Relaxed structures: Hf3V2S2Se8

A uniaxial stress strained Hf3V2S2Se8 along [1-100]. Positive strain is tensile. The atoms and the rest of the lattice relaxed, so that the only stress is the imposed one.

Hf3V2S2Se8 (P3m1), +0.8% uniaxial strain along [1-100], spin-polarized, relaxed in PBE+D3(BJ) (VASP):
{"group": "Cm", "cell": {"a": 6.228, "b": 3.561, "c": 29.282, "beta": 90.18}, "sites": [["Hf", "2a", 0.1666, 0.5, 0.6015], ["Hf", "2a", 0.1667, 0.5, 0.3917], ["Hf", "2a", 0.1668, 0.5, 0.8125], ["S", "2a", 0.0002, 0, 0.051], ["S", "2a", 0.4998, 0.5, 0.8617], ["Se", "2a", 0.0002, 0, 0.2408], ["Se", "2a", 0.3331, 0, 0.1413], ["Se", "2a", 0.3333, 0, 0.9575], ["Se", "2a", 0.3333, 0, 0.7557], ["Se", "2a", 0.3334, 0, 0.5453], ["Se", "2a", 0.3335, 0, 0.3354], ["Se", "2a", 0.4997, 0.5, 0.6576], ["Se", "2a", 0.4999, 0.5, 0.4478], ["V", "2a", 0.1667, 0.5, 0.009], ["V", "2a", 0.1668, 0.5, 0.1911]]}

Hf3V2S2Se8 (P3m1), +1.6% uniaxial strain along [1-100], spin-polarized, relaxed in PBE+D3(BJ) (VASP):
{"group": "Cm", "cell": {"a": 6.277, "b": 3.555, "c": 29.23, "beta": 90.34}, "sites": [["Hf", "2a", 0.1666, 0.5, 0.6015], ["Hf", "2a", 0.1668, 0.5, 0.3916], ["Hf", "2a", 0.1668, 0.5, 0.8127], ["S", "2a", 0.0003, 0, 0.0509], ["S", "2a", 0.4996, 0.5, 0.8617], ["Se", "2a", 0.0003, 0, 0.2406], ["Se", "2a", 0.3329, 0, 0.1413], ["Se", "2a", 0.3334, 0, 0.9577], ["Se", "2a", 0.3334, 0, 0.7558], ["Se", "2a", 0.3336, 0, 0.5454], ["Se", "2a", 0.3337, 0, 0.3354], ["Se", "2a", 0.4995, 0.5, 0.6576], ["Se", "2a", 0.4997, 0.5, 0.4476], ["V", "2a", 0.1665, 0.5, 0.0091], ["V", "2a", 0.1669, 0.5, 0.191]]}

Hf3V2S2Se8 (P3m1), +2.4% uniaxial strain along [1-100], spin-polarized, relaxed in PBE+D3(BJ) (VASP):
{"group": "Cm", "cell": {"a": 6.327, "b": 3.55, "c": 29.173, "beta": 90.46}, "sites": [["Hf", "2a", 0.1665, 0.5, 0.6016], ["Hf", "2a", 0.1666, 0.5, 0.8129], ["Hf", "2a", 0.1671, 0.5, 0.3914], ["S", "2a", 0.0006, 0, 0.0508], ["S", "2a", 0.4989, 0.5, 0.8618], ["Se", "2a", 0.0006, 0, 0.2404], ["Se", "2a", 0.3331, 0, 0.7561], ["Se", "2a", 0.3331, 0, 0.1412], ["Se", "2a", 0.3337, 0, 0.9578], ["Se", "2a", 0.3337, 0, 0.5455], ["Se", "2a", 0.3343, 0, 0.3353], ["Se", "2a", 0.4991, 0.5, 0.6576], ["Se", "2a", 0.4996, 0.5, 0.4474], ["V", "2a", 0.1657, 0.5, 0.0091], ["V", "2a", 0.1672, 0.5, 0.1909]]}

Hf3V2S2Se8 (P3m1), +2.4% uniaxial strain along [1-100], other dimensions held, spin-polarized, relaxed in PBE+D3(BJ) (VASP):
{"group": "Cm", "cell": {"a": 6.327, "b": 3.567, "c": 29.333, "beta": 90.0}, "sites": [["Hf", "2a", 0.1662, 0.5, 0.8129], ["Hf", "2a", 0.1663, 0.5, 0.6016], ["Hf", "2a", 0.1669, 0.5, 0.3913], ["S", "2a", 0.4971, 0.5, 0.8614], ["S", "2a", 0.4994, 0.5, 0.0506], ["Se", "2a", 0.3342, 0, 0.7565], ["Se", "2a", 0.335, 0, 0.9583], ["Se", "2a", 0.3351, 0, 0.5459], ["Se", "2a", 0.3352, 0, 0.1415], ["Se", "2a", 0.3356, 0, 0.3357], ["Se", "2a", 0.4975, 0.5, 0.6571], ["Se", "2a", 0.498, 0.5, 0.447], ["Se", "2a", 0.4999, 0.5, 0.2401], ["V", "2a", 0.166, 0.5, 0.0093], ["V", "2a", 0.1676, 0.5, 0.1909]]}
